Relaxed structures: Ga6AlP7

In Ga6AlP7, every Ga atom was replaced by B or In. Each began in the structure of Ga6AlP7, and the atoms and the lattice relaxed within its symmetry.

Ga6AlP7 (R3m), relaxed in revPBE+D3(BJ) (CP2K):
{"group": "R3m", "cell": {"a": 3.832, "c": 65.693}, "sites": [["Al", "3a", 0, 0, 0.1427], ["Ga", "3a", 0, 0, 0.0003], ["Ga", "3a", 0, 0, 0.2857], ["Ga", "3a", 0, 0, 0.4283], ["Ga", "3a", 0, 0, 0.5716], ["Ga", "3a", 0, 0, 0.7143], ["Ga", "3a", 0, 0, 0.857], ["P", "3a", 0, 0, 0.1071], ["P", "3a", 0, 0, 0.2501], ["P", "3a", 0, 0, 0.3928], ["P", "3a", 0, 0, 0.5357], ["P", "3a", 0, 0, 0.6787], ["P", "3a", 0, 0, 0.8211], ["P", "3a", 0, 0, 0.9645]]}

B6AlP7 (R3m), relaxed in revPBE+D3(BJ) (CP2K):
{"group": "R3m", "cell": {"a": 3.214, "c": 56.912}, "sites": [["Al", "3a", 0, 0, 0.8587], ["B", "3a", 0, 0, 0.0014], ["B", "3a", 0, 0, 0.1368], ["B", "3a", 0, 0, 0.2895], ["B", "3a", 0, 0, 0.4251], ["B", "3a", 0, 0, 0.5776], ["B", "3a", 0, 0, 0.7132], ["P", "3a", 0, 0, 0.0354], ["P", "3a", 0, 0, 0.1709], ["P", "3a", 0, 0, 0.3236], ["P", "3a", 0, 0, 0.4592], ["P", "3a", 0, 0, 0.6117], ["P", "3a", 0, 0, 0.7473], ["P", "3a", 0, 0, 0.8997]]}

In6AlP7 (R3m), relaxed in revPBE+D3(BJ) (CP2K):
{"group": "R3m", "cell": {"a": 4.103, "c": 70.522}, "sites": [["Al", "3a", 0, 0, 0.8571], ["In", "3a", 0, 0, 0.1452], ["In", "3a", 0, 0, 0.2844], ["In", "3a", 0, 0, 0.4299], ["In", "3a", 0, 0, 0.5693], ["In", "3a", 0, 0, 0.7148], ["In", "3a", 0, 0, 0.9996], ["P", "3a", 0, 0, 0.0356], ["P", "3a", 0, 0, 0.1814], ["P", "3a", 0, 0, 0.3204], ["P", "3a", 0, 0, 0.4659], ["P", "3a", 0, 0, 0.6053], ["P", "3a", 0, 0, 0.7508], ["P", "3a", 0, 0, 0.8902]]}

In6AlP7 (R3m), held on the lattice of Ga6AlP7, relaxed in PBE (VASP):
{"group": "R3m", "cell": {"a": 3.894, "c": 66.74}, "sites": [["Al", "3a", 0, 0, 0.1436], ["In", "3a", 0, 0, 0.0004], ["In", "3a", 0, 0, 0.2851], ["In", "3a", 0, 0, 0.4308], ["In", "3a", 0, 0, 0.5699], ["In", "3a", 0, 0, 0.7156], ["In", "3a", 0, 0, 0.8545], ["P", "3a", 0, 0, 0.11], ["P", "3a", 0, 0, 0.2491], ["P", "3a", 0, 0, 0.3948], ["P", "3a", 0, 0, 0.5339], ["P", "3a", 0, 0, 0.6796], ["P", "3a", 0, 0, 0.8182], ["P", "3a", 0, 0, 0.9644]]}

In6AlP7 (R3m), held on the lattice of Ga6AlP7, relaxed in revPBE+D3(BJ) (CP2K):
{"group": "R3m", "cell": {"a": 3.832, "c": 65.698}, "sites": [["Al", "3a", 0, 0, 0.144], ["In", "3a", 0, 0, 0.0004], ["In", "3a", 0, 0, 0.285], ["In", "3a", 0, 0, 0.4311], ["In", "3a", 0, 0, 0.5696], ["In", "3a", 0, 0, 0.7158], ["In", "3a", 0, 0, 0.8541], ["P", "3a", 0, 0, 0.1105], ["P", "3a", 0, 0, 0.249], ["P", "3a", 0, 0, 0.3951], ["P", "3a", 0, 0, 0.5336], ["P", "3a", 0, 0, 0.6798], ["P", "3a", 0, 0, 0.8177], ["P", "3a", 0, 0, 0.9644]]}
